Crystal record: TlInS3 (R3m)

TlInS3 was built from TlInSe3 (R3m; itself made from In2Te3 by substitution) by replacing Se by S.

Method
The geometry is from PBE+D3(BJ) (GPAW, 550 eV cutoff) under symmetry constraints. Single-point runs followed with r2SCAN+rVV10 (VASP).

Computing times, on virtual CPUs of a shared server
Method | k-points | One run
PBE+D3(BJ) (GPAW) | 10×10×10 | 3.7 min on 6 CPUs
r2SCAN+rVV10 (VASP) | 10×10×10 | not given
One run is the wall time to compute the 5-atom cell from scratch, at fixed geometry with those k-points, plus any analysis of its bands, orbitals and charges, which differs between methods.

A machine-learned potential finds that this structure, once disturbed, distorts and gains at least 19 meV per atom. Spin-orbit coupling is left out of the properties listed below, though the crystal holds Tl. The formation energy's elemental references include the S8 molecule.

Structure
data_TlInS3
_symmetry_space_group_name_H-M 'R3m'
_symmetry_Int_Tables_number 160
_cell_length_a 3.87
_cell_length_b 3.87
_cell_length_c 25.844
_cell_angle_alpha 90
_cell_angle_beta 90
_cell_angle_gamma 120
loop_
_atom_site_label
_atom_site_fract_x
_atom_site_fract_y
_atom_site_fract_z
S1 0 0 0.2142
S2 0 0 0.7828
S3 0 0 0.0035
In1 0 0 0.402
Tl1 0 0 0.5976

Tl has 6 S at 2.58 to 2.92 Å; In has 6 S at 2.55 to 2.80 Å.

Stability
At 0 K, local-orbital LDA in the program CP2K finds it unstable, with imaginary vibration at the zone centre (down to 62i cm⁻¹).

Properties
Band gap (eV): PBE+D3(BJ) gives 0.00, r2SCAN+rVV10 gives 0.15
Formation energy (eV/atom): PBE+D3(BJ) gives −0.415
Volume per atom (Å³): PBE+D3(BJ) gives 22.34

It has no band gap in PBE+D3(BJ).